Computed properties of Hf4PbSe8Te2 (P3m1)

Hf4PbSe8Te2 was built from Hf4SnSe8Te2 (P3m1; itself made from HfSe2 by substitution) by replacing Sn by Pb.

How was it computed?
VASP relaxed the cell in r2SCAN+rVV10, with PBE PAW potentials (Se, Te, Hf_pv, Pb_d), a 450 eV cutoff, Gaussian smearing of 0.1 eV. That geometry also served for the hybrid HSE06 (VASP). A copy was also relaxed with rev-vdW-DF2 (VASP).

Computing times, on virtual CPUs of a shared Intel Xeon server
Method | k-points | One run
r2SCAN+rVV10 (VASP) | 11×11×1 | 4.3 min on 16 CPUs
rev-vdW-DF2 (VASP) | 11×11×1 | 2.5 min on 16 CPUs
SCAN (VASP) | 11×11×1 | 53 min on 2 CPUs
HSE06 (VASP) | 10×10×1 | 53 min on 16 CPUs
One run is the wall time to compute the 15-atom cell from scratch, at fixed geometry with those k-points, plus any analysis of its bands, orbitals and charges, which differs between methods. HSE06 (VASP) takes its exact exchange from every second k-point along each axis.

HSE06 tends to make a metal's bands too wide and its moments too large, so a GGA is often nearer to measurement. The density of states is a broadened average over interpolated bands, and can be 20% or more from the value at the Fermi level itself.

Where are the atoms?
The crystal is trigonal, P3m1 (No. 156), with a = 3.830 Å, c = 31.823 Å. Its sites are Se 1c (2/3, 1/3, 0.1550), 1b (1/3, 2/3, 0.0585), 1c (2/3, 1/3, 0.3479), 1b (1/3, 2/3, 0.2506), 1c (2/3, 1/3, 0.5407), 1b (1/3, 2/3, 0.4435), 1c (2/3, 1/3, 0.9518), 1b (1/3, 2/3, 0.8557); Pb 1a (0, 0, 0.0052); Te 1c (2/3, 1/3, 0.7514), 1b (1/3, 2/3, 0.6450); Hf 1a (0, 0, 0.2026), 1a (0, 0, 0.3955), 1a (0, 0, 0.5870), 1a (0, 0, 0.8096).

What does the calculation predict?
Formation energy (eV/atom): r2SCAN+rVV10 gives −1.140, rev-vdW-DF2 gives −0.965
Volume per atom (Å³): r2SCAN+rVV10 gives 26.94, rev-vdW-DF2 gives 26.56
Density of states within 0.4 eV of E_F (states/eV per atom): r2SCAN+rVV10 gives 0.13, HSE06 gives 0.06, rev-vdW-DF2 gives 0.23

It has no band gap in r2SCAN+rVV10, and the states at the Fermi level are mainly Se p and Hf d. It has none in HSE06 either.